Hexagonal Eu2Co3Ni9As7 from first principles

The starting structure is that of Ca2Ni12As7 (P-6), with Ca replaced by Eu, and the Ni on one of its sites replaced by Co.

Method
VASP relaxed the atoms and the lattice in PBE+U, with PBE PAW potentials (Co, Ni_pv, As, Eu), a 520 eV cutoff, Gaussian smearing of 0.1 eV, U = 6 eV on Eu f and 3×3×7 k-points along the computed cell's own vectors. The spins are collinear and spin–orbit coupling is left out, so no moment has an orbital part. An atom's moment is the part within a sphere round it, so the atoms' moments needn't add up to the cell's. In a test, a search of spin orders like the one below ended with antiparallel spins for three in four known antiferromagnets, and with parallel ones for seven in eight ferromagnets.

Computing times, on virtual CPUs of a shared server
Method | k-points | Work | Runs | Total CPU time
PBE+U (VASP) | 3×3×7 | 1 cell of 21 atoms, relaxed | 6 | 35 h
A total includes any relaxation, mostly from another method's geometry, and further runs for band edges, spin states, other properties or references, whose cells and meshes can differ.

The PBE+U formation energy is against the pure elements, each relaxed by the same method, and has no fitted corrections. In a test on known compounds, such values lay typically 0.05 eV per atom from measured enthalpies, and over 0.18 in one case of ten. It doesn't show whether the crystal is stable against other compounds.

Structure
The crystal is hexagonal (P-6). Its 21-atom cell in extended XYZ format, in Å:
21
Lattice="9.4622 0 0 -4.7311 8.1945 0 0 0 3.8235" pbc="T T T"
Co 3.763 5.844 1.912
Co 7.91 2.014 1.912
Co 2.52 0.337 1.912
Ni 2.304 2.354 0
Ni 5.618 5.022 0
Ni 6.271 0.818 0
Ni 2.027 6.494 0
Ni -0.121 3.193 0
Ni -1.906 6.703 0
Ni 1.383 4.508 1.912
Ni -1.519 4.743 1.912
Ni 0.136 7.139 1.912
As 3.29 4.545 0
As 7.022 3.073 0
As 3.881 0.576 0
As 2.434 7.913 1.912
As 0.905 2.13 1.912
As -3.339 6.346 1.912
As 0 5.463 0
Eu 0 0 0
Eu 4.731 2.731 1.912

Spin moments in μB, in the same order of atoms:
PBE+U: 0.02 0.02 0.02 0.00 0.00 0.00 0.00 0.00 0.00 0.01 0.01 0.01 0.01 0.01 0.01 −0.01 −0.01 −0.01 0.00 6.67 −6.67

Results
Net spin moment of the 21-atom cell: PBE+U gives 0.09 μB
Formation energy: PBE+U gives −0.430 eV/atom
Volume: PBE+U gives 14.12 Å³ per atom

In PBE+U the state given has antiparallel spins that cancel, and no gap or one of under 0.1 eV. Its spins started with sizes of 7 μB on Eu. The crystal was first relaxed from a start with the spin of Eu opposed to those of the 3d metals, and two other patterns of signs were then tried at that geometry. The lower lay 1 meV per atom of Eu below the first state, so it was relaxed in its turn and is the one given. The first had parallel spins, with a net moment of 14.16 μB for this cell. So small a difference leaves the true order open. The relaxation kept the symmetry of the atoms and their starting spins. Any distortions of under 0.02 Å were then averaged out.